Relaxed structures: CaMgF4

Hydrostatic pressure was applied to CaMgF4. The atoms and the lattice relaxed at each pressure.

CaMgF4 (Cmc21), at 4 GPa, relaxed in PBE (VASP):
{"group": "Cmc2_1", "cell": {"a": 3.819, "b": 14.351, "c": 5.363}, "sites": [["Ca", "4a", 0, 0.3323, 0.5333], ["F", "4a", 0, 0.0373, 0.9427], ["F", "4a", 0, 0.1642, 0.2962], ["F", "4a", 0, 0.2063, 0.7942], ["F", "4a", 0, 0.4068, 0.1238], ["Mg", "4a", 0, 0.0845, 0.5928]]}

CaMgF4 (Cmc21), at 8 GPa, relaxed in PBE (VASP):
{"group": "Cmc2_1", "cell": {"a": 3.792, "b": 14.024, "c": 5.287}, "sites": [["Ca", "4a", 0, 0.3349, 0.5344], ["F", "4a", 0, 0.0385, 0.9457], ["F", "4a", 0, 0.1661, 0.2962], ["F", "4a", 0, 0.2072, 0.7954], ["F", "4a", 0, 0.4092, 0.1189], ["Mg", "4a", 0, 0.0856, 0.5924]]}

CaMgF4 (Cmc21), at 16 GPa, relaxed in PBE (VASP):
{"group": "Cmc2_1", "cell": {"a": 3.754, "b": 13.532, "c": 5.146}, "sites": [["Ca", "4a", 0, 0.3392, 0.5374], ["F", "4a", 0, 0.0398, 0.9492], ["F", "4a", 0, 0.1698, 0.2958], ["F", "4a", 0, 0.2089, 0.7994], ["F", "4a", 0, 0.413, 0.1093], ["Mg", "4a", 0, 0.0878, 0.5919]]}
